Relaxed structures: Pd6Sn2Si

The outermost plane of Pd on both faces of a (10-10) film of Pd6Sn2Si was replaced by Ni, Ag or Pt. The film has 18 atoms in its cell. They relaxed, at the in-plane lattice that an earlier step gave it.

A (10-10) film of Pd6Sn2Si, about 12 Å thick (on the ordered crystal's own axes), relaxed in PBEsol:
18
Lattice="6.9237 0 0 0 3.4168 0 0 0 23.5495" pbc="T T F"
Sn 0.016 0 6.706
Pd 2.086 1.708 6.69
Pd 4.303 0 7.303
Pd 6.088 1.708 8.742
Pd 1.759 0 8.826
Si 3.483 1.708 8.76
Pd 4.326 0 10.267
Sn 0.001 0 10.759
Pd 2.17 1.708 11.076
Pd 5.632 1.708 12.473
Sn 3.462 0 12.79
Pd 0.864 0 13.282
Pd 5.22 0 14.723
Si 0.021 1.708 14.79
Pd 2.627 1.708 14.808
Pd 0.841 0 16.246
Sn 3.478 0 16.844
Pd 5.548 1.708 16.859

A (10-10) film of Pd6Sn2Si, about 12 Å thick (on the ordered crystal's own axes), relaxed in r2SCAN:
18
Lattice="6.9237 0 0 0 3.4168 0 0 0 23.5495" pbc="T T F"
Sn 0.018 0 6.636
Pd 2.088 1.708 6.622
Pd 4.305 0 7.249
Si 3.485 1.708 8.714
Pd 6.092 1.708 8.702
Pd 1.758 0 8.787
Pd 4.318 0 10.243
Sn 0.001 0 10.747
Pd 2.168 1.708 11.073
Pd 5.63 1.708 12.476
Sn 3.463 0 12.803
Pd 0.856 0 13.307
Pd 5.22 0 14.763
Si 0.023 1.708 14.836
Pd 2.63 1.708 14.848
Pd 0.843 0 16.301
Sn 3.48 0 16.914
Pd 5.55 1.708 16.927

A (10-10) film of Pd6Sn2Si, about 12 Å thick (on the ordered crystal's own axes), with Ni for the outermost Pd, relaxed in PBEsol:
18
Lattice="6.9237 0 0 0 3.4168 0 0 0 23.169" pbc="T T F"
Sn 0.065 0 6.525
Ni 2.029 1.708 6.721
Pd 4.246 0 7.091
Pd 6.089 1.708 8.522
Pd 1.779 0 8.643
Si 3.497 1.708 8.575
Pd 4.34 0 10.081
Sn 0.009 0 10.562
Pd 2.178 1.708 10.893
Pd 5.64 1.708 12.276
Sn 3.471 0 12.607
Pd 0.878 0 13.088
Pd 5.241 0 14.526
Si 0.035 1.708 14.594
Pd 2.627 1.708 14.647
Pd 0.784 0 16.078
Ni 5.491 1.708 16.448
Sn 3.527 0 16.644

A (10-10) film of Pd6Sn2Si, about 12 Å thick (on the ordered crystal's own axes), with Ni for the outermost Pd, relaxed in r2SCAN:
18
Lattice="6.9237 0 0 0 3.4168 0 0 0 23.169" pbc="T T F"
Sn 0.076 0 6.459
Ni 2.029 1.708 6.67
Pd 4.244 0 7.028
Si 3.5 1.708 8.523
Pd 6.09 1.708 8.479
Pd 1.78 0 8.609
Pd 4.332 0 10.054
Sn 0.008 0 10.551
Pd 2.174 1.708 10.89
Pd 5.636 1.708 12.279
Sn 3.47 0 12.618
Pd 0.87 0 13.115
Pd 5.242 0 14.56
Si 0.038 1.708 14.646
Pd 2.628 1.708 14.69
Pd 0.783 0 16.141
Ni 5.491 1.708 16.499
Sn 3.538 0 16.71

A (10-10) film of Pd6Sn2Si, about 12 Å thick (on the ordered crystal's own axes), with Ag for the outermost Pd, relaxed in PBEsol:
18
Lattice="6.9237 0 0 0 3.4168 0 0 0 23.169" pbc="T T F"
Ag 2.158 1.708 6.321
Sn 6.822 0 6.435
Pd 4.262 0 7.178
Pd 1.748 0 8.534
Pd 6.103 1.708 8.524
Si 3.507 1.708 8.666
Pd 4.346 0 10.133
Sn 0.027 0 10.52
Pd 2.185 1.708 10.876
Pd 5.646 1.708 12.293
Sn 3.488 0 12.649
Pd 0.884 0 13.036
Si 0.045 1.708 14.503
Pd 5.21 0 14.635
Pd 2.641 1.708 14.645
Pd 0.8 0 15.991
Sn 3.36 0 16.734
Ag 5.62 1.708 16.848

A (10-10) film of Pd6Sn2Si, about 12 Å thick (on the ordered crystal's own axes), with Ag for the outermost Pd, relaxed in r2SCAN:
18
Lattice="6.9237 0 0 0 3.4168 0 0 0 23.169" pbc="T T F"
Ag 2.167 1.708 6.231
Sn 6.819 0 6.37
Pd 4.259 0 7.126
Pd 1.75 0 8.491
Pd 6.107 1.708 8.482
Si 3.51 1.708 8.629
Pd 4.337 0 10.111
Sn 0.027 0 10.505
Pd 2.18 1.708 10.87
Pd 5.642 1.708 12.299
Sn 3.489 0 12.664
Pd 0.876 0 13.058
Si 0.048 1.708 14.54
Pd 5.211 0 14.678
Pd 2.645 1.708 14.687
Pd 0.797 0 16.043
Sn 3.357 0 16.799
Ag 5.629 1.708 16.938

A (10-10) film of Pd6Sn2Si, about 12 Å thick (on the ordered crystal's own axes), with Pt for the outermost Pd, relaxed in PBEsol:
18
Lattice="6.9237 0 0 0 3.4168 0 0 0 23.169" pbc="T T F"
Sn 0.035 0 6.473
Pt 2.092 1.708 6.551
Pd 4.312 0 7.079
Pd 6.09 1.708 8.54
Si 3.493 1.708 8.557
Pd 1.75 0 8.674
Pd 4.319 0 10.06
Sn 6.908 0 10.581
Pd 2.159 1.708 10.893
Pd 5.621 1.708 12.276
Sn 3.446 0 12.588
Pd 0.857 0 13.109
Pd 5.211 0 14.495
Si 0.031 1.708 14.612
Pd 2.628 1.708 14.629
Pd 0.85 0 16.09
Pt 5.553 1.708 16.618
Sn 3.497 0 16.696

A (10-10) film of Pd6Sn2Si, about 12 Å thick (on the ordered crystal's own axes), with Pt for the outermost Pd, relaxed in r2SCAN:
18
Lattice="6.9237 0 0 0 3.4168 0 0 0 23.169" pbc="T T F"
Sn 0.045 0 6.398
Pt 2.09 1.708 6.494
Pd 4.32 0 7.021
Si 3.492 1.708 8.502
Pd 6.094 1.708 8.501
Pd 1.748 0 8.642
Pd 4.308 0 10.03
Sn 6.905 0 10.572
Pd 2.154 1.708 10.892
Pd 5.616 1.708 12.277
Sn 3.443 0 12.597
Pd 0.846 0 13.139
Pd 5.21 0 14.527
Si 0.031 1.708 14.667
Pd 2.632 1.708 14.668
Pd 0.858 0 16.148
Pt 5.552 1.708 16.675
Sn 3.507 0 16.771
